Relaxed structures: SiSn

Biaxial strain was applied to SiSn in the (100) plane. Positive strain is tensile. The atoms and the rest of the lattice relaxed, so that the only stress is the imposed one.

SiSn (Cm), -2% biaxial strain in the (100) plane, relaxed in PBEsol (VASP):
{"group": "Cm", "cell": {"a": 14.19, "b": 4.131, "c": 7.192, "beta": 99.57}, "sites": [["Si", "2a", 0.1123, 0.5, 0.861], ["Si", "2a", 0.3874, 0.5, 0.6353], ["Si", "2a", 0.4318, 0.5, 0.3315], ["Si", "2a", 0.4441, 0, 0.7954], ["Sn", "2a", 0.1147, 0, 0.3785], ["Sn", "2a", 0.1782, 0, 0.0426], ["Sn", "2a", 0.2023, 0.5, 0.5849], ["Sn", "2a", 0.3792, 0, 0.1207]]}

SiSn (Cm), -1% biaxial strain in the (100) plane, relaxed in PBEsol (VASP):
{"group": "Cm", "cell": {"a": 14.112, "b": 4.173, "c": 7.265, "beta": 99.72}, "sites": [["Si", "2a", 0.1128, 0.5, 0.8617], ["Si", "2a", 0.3876, 0.5, 0.6349], ["Si", "2a", 0.4315, 0.5, 0.3315], ["Si", "2a", 0.4435, 0, 0.7953], ["Sn", "2a", 0.1159, 0, 0.3783], ["Sn", "2a", 0.1776, 0, 0.0421], ["Sn", "2a", 0.2012, 0.5, 0.5845], ["Sn", "2a", 0.3799, 0, 0.1216]]}

SiSn (Cm), +1% biaxial strain in the (100) plane, relaxed in PBEsol (VASP):
{"group": "Cm", "cell": {"a": 13.983, "b": 4.257, "c": 7.412, "beta": 99.99}, "sites": [["Si", "2a", 0.0572, 0.5, 0.2048], ["Si", "2a", 0.0691, 0, 0.6686], ["Si", "2a", 0.112, 0, 0.3659], ["Si", "2a", 0.3861, 0, 0.1371], ["Sn", "2a", 0.1189, 0.5, 0.877], ["Sn", "2a", 0.3007, 0, 0.4162], ["Sn", "2a", 0.3236, 0.5, 0.9584], ["Sn", "2a", 0.3823, 0.5, 0.622]]}

SiSn (Cm), +2% biaxial strain in the (100) plane, relaxed in PBEsol (VASP):
{"group": "Cm", "cell": {"a": 13.925, "b": 4.299, "c": 7.485, "beta": 100.13}, "sites": [["Si", "2a", 0.0575, 0.5, 0.2049], ["Si", "2a", 0.0694, 0, 0.6686], ["Si", "2a", 0.1119, 0, 0.3663], ["Si", "2a", 0.3856, 0, 0.1366], ["Sn", "2a", 0.1184, 0.5, 0.8763], ["Sn", "2a", 0.3016, 0, 0.4166], ["Sn", "2a", 0.3242, 0.5, 0.9586], ["Sn", "2a", 0.3815, 0.5, 0.6221]]}

SiSn (Cm), +2% biaxial strain in the (100) plane, other dimensions held, relaxed in PBEsol (VASP):
{"group": "Cm", "cell": {"a": 14.053, "b": 4.299, "c": 7.485, "beta": 100.04}, "sites": [["Si", "2a", 0.0571, 0.5, 0.2047], ["Si", "2a", 0.0689, 0, 0.6685], ["Si", "2a", 0.1122, 0, 0.3664], ["Si", "2a", 0.3859, 0, 0.1369], ["Sn", "2a", 0.1188, 0.5, 0.8764], ["Sn", "2a", 0.3013, 0, 0.4166], ["Sn", "2a", 0.3239, 0.5, 0.9584], ["Sn", "2a", 0.382, 0.5, 0.622]]}
